Relaxed structures: Sr3HfTiO7

In Sr3HfTiO7, every Ti atom was replaced by Ge, Zr or Sn. Each began in the structure of Sr3HfTiO7, and the atoms and the lattice relaxed within its symmetry.

Sr3HfGeO7 (I4mm), unstable to distortion according to a learned potential, relaxed in PBEsol (VASP):
{"group": "I4mm", "cell": {"a": 4.003, "c": 20.107}, "sites": [["Ge", "2a", 0, 0, 0.0989], ["Hf", "2a", 0, 0, 0.9031], ["O", "2a", 0, 0, 0.0073], ["O", "2a", 0, 0, 0.1907], ["O", "2a", 0, 0, 0.8007], ["O", "4b", 0, 0.5, 0.0964], ["O", "4b", 0, 0.5, 0.404], ["Sr", "2a", 0, 0, 0.3113], ["Sr", "2a", 0, 0, 0.507], ["Sr", "2a", 0, 0, 0.6802]]}

Sr3HfZrO7 (I4mm), unstable to distortion according to a learned potential, relaxed in r2SCAN (VASP):
{"group": "I4mm", "cell": {"a": 4.118, "c": 20.951}, "sites": [["Hf", "2a", 0, 0, 0.9003], ["O", "2a", 0, 0, 0.1992], ["O", "2a", 0, 0, 0.802], ["O", "2a", 0, 0, 0.9991], ["O", "4b", 0, 0.5, 0.0977], ["O", "4b", 0, 0.5, 0.402], ["Sr", "2a", 0, 0, 0.3142], ["Sr", "2a", 0, 0, 0.4993], ["Sr", "2a", 0, 0, 0.6869], ["Zr", "2a", 0, 0, 0.0996]]}

Sr3HfSnO7 (I4mm), unstable to distortion according to a learned potential, relaxed in r2SCAN (VASP):
{"group": "I4mm", "cell": {"a": 4.088, "c": 20.768}, "sites": [["Hf", "2a", 0, 0, 0.901], ["O", "2a", 0, 0, 0.0009], ["O", "2a", 0, 0, 0.1978], ["O", "2a", 0, 0, 0.802], ["O", "4b", 0, 0.5, 0.097], ["O", "4b", 0, 0.5, 0.4024], ["Sn", "2a", 0, 0, 0.0992], ["Sr", "2a", 0, 0, 0.3135], ["Sr", "2a", 0, 0, 0.5015], ["Sr", "2a", 0, 0, 0.6853]]}

Sr3HfZrO7 (I4mm), held on the lattice of Sr3HfTiO7, relaxed in r2SCAN (VASP):
{"group": "I4mm", "cell": {"a": 4.018, "c": 20.576}, "sites": [["Hf", "2a", 0, 0, 0.9001], ["O", "2a", 0, 0, 0.2005], ["O", "2a", 0, 0, 0.8007], ["O", "2a", 0, 0, 0.9992], ["O", "4b", 0, 0.5, 0.0972], ["O", "4b", 0, 0.5, 0.4023], ["Sr", "2a", 0, 0, 0.3143], ["Sr", "2a", 0, 0, 0.4995], ["Sr", "2a", 0, 0, 0.6869], ["Zr", "2a", 0, 0, 0.1]]}
